Relaxed structures: Pt9ZnIn2

In Pt9ZnIn2, one Pt atom in 18 (site 1 of 4) was replaced by Co, Ag or Au. All runs used one cell of 24 atoms, in which the atoms and the lattice relaxed.

Pt9ZnIn2 (P4/mmm), relaxed in PBEsol:
{"group": "P4/mmm", "cell": {"a": 3.962, "c": 11.823}, "sites": [["In", "2h", 0.5, 0.5, 0.3287], ["Pt", "1a", 0, 0, 0], ["Pt", "2e", 0, 0.5, 0.5], ["Pt", "2g", 0, 0, 0.3297], ["Pt", "4i", 0, 0.5, 0.1582], ["Zn", "1c", 0.5, 0.5, 0]]}

Co substituting for Pt (site 1 of 4) in Pt9ZnIn2 (P4/mmm), 1 in 18, spin-polarized, relaxed in PBEsol:
{"group": "I4/mmm", "cell": {"a": 5.603, "c": 23.409}, "sites": [["Co", "2a", 0, 0, 0], ["In", "8g", 0, 0.5, 0.1634], ["Pt", "2b", 0, 0, 0.5], ["Pt", "4e", 0, 0, 0.1642], ["Pt", "4e", 0, 0, 0.3357], ["Pt", "8f", 0.25, 0.25, 0.25], ["Pt", "16m", 0.2466, 0.2466, 0.0768], ["Zn", "4c", 0, 0.5, 0]]}

Ag substituting for Pt (site 1 of 4) in Pt9ZnIn2 (P4/mmm), 1 in 18, relaxed in PBEsol:
{"group": "I4/mmm", "cell": {"a": 5.624, "c": 23.557}, "sites": [["Ag", "2a", 0, 0, 0], ["In", "8g", 0, 0.5, 0.1644], ["Pt", "2b", 0, 0, 0.5], ["Pt", "4e", 0, 0, 0.1646], ["Pt", "4e", 0, 0, 0.3339], ["Pt", "8f", 0.25, 0.25, 0.25], ["Pt", "16m", 0.2491, 0.2491, 0.4201], ["Zn", "4c", 0, 0.5, 0]]}

Au substituting for Pt (site 1 of 4) in Pt9ZnIn2 (P4/mmm), 1 in 18, relaxed in PBEsol:
{"group": "I4/mmm", "cell": {"a": 5.623, "c": 23.6}, "sites": [["Au", "2a", 0, 0, 0], ["In", "8g", 0, 0.5, 0.1646], ["Pt", "2b", 0, 0, 0.5], ["Pt", "4e", 0, 0, 0.1649], ["Pt", "4e", 0, 0, 0.3343], ["Pt", "8f", 0.25, 0.25, 0.25], ["Pt", "16m", 0.2489, 0.2489, 0.4199], ["Zn", "4c", 0, 0.5, 0]]}

Au substituting for Pt (site 1 of 4) in Pt9ZnIn2 (P4/mmm), 1 in 18, relaxed in HSE06:
{"group": "I4/mmm", "cell": {"a": 5.643, "c": 23.702}, "sites": [["Au", "2a", 0, 0, 0], ["In", "8g", 0, 0.5, 0.1647], ["Pt", "2b", 0, 0, 0.5], ["Pt", "4e", 0, 0, 0.1651], ["Pt", "4e", 0, 0, 0.334], ["Pt", "8f", 0.25, 0.25, 0.25], ["Pt", "16m", 0.2488, 0.2488, 0.4195], ["Zn", "4c", 0, 0.5, 0]]}
